Relaxed structures: HfNbTi2Si4

In HfNbTi2Si4 at 2.5 GPa, every Hf atom was replaced by V, Zr or Ta. Each began in the structure of HfNbTi2Si4, and the atoms and the lattice relaxed at 2.5 GPa within its symmetry.

VNbTi2Si4 (Pmmm), at 2.5 GPa, relaxed in r2SCAN (VASP):
{"group": "Pmmm", "cell": {"a": 3.5, "b": 4.324, "c": 7.491}, "sites": [["Nb", "1b", 0.5, 0, 0], ["Si", "2q", 0, 0, 0.253], ["Si", "2t", 0.5, 0.5, 0.246], ["Ti", "1d", 0.5, 0, 0.5], ["Ti", "1g", 0, 0.5, 0.5], ["V", "1e", 0, 0.5, 0]]}

VNbTi2Si4 (Pmmm), at 2.5 GPa, relaxed in PBEsol (VASP):
{"group": "Pmmm", "cell": {"a": 3.471, "b": 4.286, "c": 7.486}, "sites": [["Nb", "1b", 0.5, 0, 0], ["Si", "2q", 0, 0, 0.2534], ["Si", "2t", 0.5, 0.5, 0.2465], ["Ti", "1d", 0.5, 0, 0.5], ["Ti", "1g", 0, 0.5, 0.5], ["V", "1e", 0, 0.5, 0]]}

ZrNbTi2Si4 (Pmmm), at 2.5 GPa, relaxed in r2SCAN (VASP):
{"group": "Pmmm", "cell": {"a": 3.646, "b": 4.472, "c": 7.569}, "sites": [["Nb", "1b", 0.5, 0, 0], ["Si", "2q", 0, 0, 0.2595], ["Si", "2t", 0.5, 0.5, 0.2631], ["Ti", "1d", 0.5, 0, 0.5], ["Ti", "1g", 0, 0.5, 0.5], ["Zr", "1e", 0, 0.5, 0]]}

ZrNbTi2Si4 (Pmmm), at 2.5 GPa, relaxed in PBEsol (VASP):
{"group": "Pmmm", "cell": {"a": 3.621, "b": 4.403, "c": 7.562}, "sites": [["Nb", "1b", 0.5, 0, 0], ["Si", "2q", 0, 0, 0.26], ["Si", "2t", 0.5, 0.5, 0.2633], ["Ti", "1d", 0.5, 0, 0.5], ["Ti", "1g", 0, 0.5, 0.5], ["Zr", "1e", 0, 0.5, 0]]}

TaNbTi2Si4 (Pmmm), at 2.5 GPa, relaxed in r2SCAN (VASP):
{"group": "Pmmm", "cell": {"a": 3.552, "b": 4.493, "c": 7.483}, "sites": [["Nb", "1b", 0.5, 0, 0], ["Si", "2q", 0, 0, 0.2566], ["Si", "2t", 0.5, 0.5, 0.2562], ["Ta", "1e", 0, 0.5, 0], ["Ti", "1d", 0.5, 0, 0.5], ["Ti", "1g", 0, 0.5, 0.5]]}
